Cd2CoReO6 (P21/c)

The starting structure is that of Ca2NiOsO6 (P21/c), with Ni replaced by Co, Os replaced by Re, and Ca replaced by Cd.

Method
VASP relaxed the atoms and the lattice in PBE+U, with PBE PAW potentials (O, Co, Cd, Re), a 520 eV cutoff, Gaussian smearing of 0.05 eV, U = 3.32 eV on Co d and 5×4×3 k-points along the computed cell's own vectors. r2SCAN was run once at that geometry, with no U, from the same starting spins. The spins are collinear and spin–orbit coupling is left out, so no moment has an orbital part. An atom's moment is the part within a sphere round it, so the atoms' moments needn't add up to the cell's. In a test, such moments on V to Ni lay typically 0.2 to 0.4 μB from measured ordered moments. In a test, a search of spin orders like the one below ended with antiparallel spins for three in four known antiferromagnets, and with parallel ones for seven in eight ferromagnets.

Computing times, on virtual CPUs of a shared server
Method | k-points | Work | Runs | Total CPU time
PBE+U (VASP) | 5×4×3 | 1 cell of 20 atoms, relaxed | 16 | 18 h
r2SCAN (VASP) | 5×4×3 | 1 cell of 20 atoms, fixed geometry | 1 | 6.5 h
A total includes any relaxation, mostly from another method's geometry, and further runs for band edges, spin states, other properties or references, whose cells and meshes can differ.

In a metal, r2SCAN tends to overstate moments. The PBE+U formation energy is against the pure elements, each relaxed by the same method but with no U on Co. It includes the fitted corrections of Wang et al. (2021) that the Materials Project uses: −0.687 eV for each O and −1.638 eV for each Co. In a test on known compounds, such values lay typically 0.05 eV per atom from measured enthalpies, and over 0.18 in one case of ten. It doesn't show whether the crystal is stable against other compounds.

Structure
The crystal is monoclinic (P21/c). Its 20-atom cell in fractional coordinates:
a, b, c = 5.466, 5.518, 9.557 Å; α, β, γ = 90°, 124.83°, 90°
O 0.7633 0.7107 0.4448
O 0.2367 0.2107 0.0552
O 0.2367 0.2893 0.5552
O 0.7633 0.7893 0.9448
O 0.342 0.8092 0.5513
O 0.658 0.3092 0.9487
O 0.658 0.1908 0.4487
O 0.342 0.6908 0.0513
O 0.1354 0.5362 0.2376
O 0.8646 0.0362 0.2624
O 0.1354 0.9638 0.7376
O 0.8646 0.4638 0.7624
Co 0.5 0 0
Co 0.5 0.5 0.5
Cd 0.2595 0.9567 0.2508
Cd 0.7405 0.4567 0.2492
Cd 0.7405 0.0433 0.7492
Cd 0.2595 0.5433 0.7508
Re 0 0 0.5
Re 0 0.5 0

Spin moments in μB, in the same order of atoms:
PBE+U: 0.03 0.03 0.03 0.03 0.01 0.01 0.01 0.01 0.02 0.02 0.02 0.02 2.69 2.69 −0.03 −0.03 −0.03 −0.03 −0.70 −0.70
r2SCAN: 0.05 0.05 0.05 0.05 0.02 0.02 0.02 0.02 0.03 0.03 0.03 0.03 2.66 2.66 −0.02 −0.02 −0.02 −0.02 −0.79 −0.79

Results
Net spin moment of the 20-atom cell: PBE+U gives 4.00 μB, r2SCAN gives 4.00 μB
Formation energy: PBE+U gives −1.595 eV/atom
Volume: PBE+U gives 11.83 Å³ per atom

In PBE+U the state given has antiparallel spins that don't cancel, and no gap or one of under 0.1 eV. Its spins started with sizes of 0.6 μB on Co and 1 μB on Re. The crystal was first relaxed from a start with parallel spins, and two other patterns of signs were then tried at that geometry. The first state is the one given. The nearest other had antiparallel spins that cancel, and lay 20 meV per atom of Co or Re above it. An order that wasn't tried may lie lower. The relaxation kept the symmetry of the atoms and their starting spins. Any distortions of under 0.02 Å were then averaged out.